Relaxed structures: ZrVC2

A uniaxial stress strained ZrVC2 along [11-20]. Positive strain is tensile. Indices refer to the conventional cell of the ordered crystal (R-3m). The atoms and the rest of the lattice relaxed, so that the only stress is the imposed one.

ZrVC2 (R-3m), -1.2% uniaxial strain along [11-20], relaxed in PBE (VASP):
{"group": "C2/m", "cell": {"a": 5.458, "b": 3.106, "c": 5.439, "beta": 109.46}, "sites": [["C", "4i", 0.2405, 0, 0.7235], ["V", "2d", 0, 0.5, 0.5], ["Zr", "2a", 0, 0, 0]]}

ZrVC2 (R-3m), -2.4% uniaxial strain along [11-20], relaxed in PBE (VASP):
{"group": "C2/m", "cell": {"a": 5.472, "b": 3.068, "c": 5.453, "beta": 109.36}, "sites": [["C", "4i", 0.2398, 0, 0.7233], ["V", "2d", 0, 0.5, 0.5], ["Zr", "2a", 0, 0, 0]]}

ZrVC2 (R-3m), -3.6% uniaxial strain along [11-20], relaxed in PBE (VASP):
{"group": "C2/m", "cell": {"a": 5.485, "b": 3.03, "c": 5.467, "beta": 109.24}, "sites": [["C", "4i", 0.2392, 0, 0.7232], ["V", "2d", 0, 0.5, 0.5], ["Zr", "2a", 0, 0, 0]]}

ZrVC2 (R-3m), -3.6% uniaxial strain along [11-20], other dimensions held, relaxed in PBE (VASP):
{"group": "C2/m", "cell": {"a": 5.445, "b": 3.03, "c": 5.427, "beta": 109.54}, "sites": [["C", "4i", 0.2393, 0, 0.7229], ["V", "2d", 0, 0.5, 0.5], ["Zr", "2a", 0, 0, 0]]}
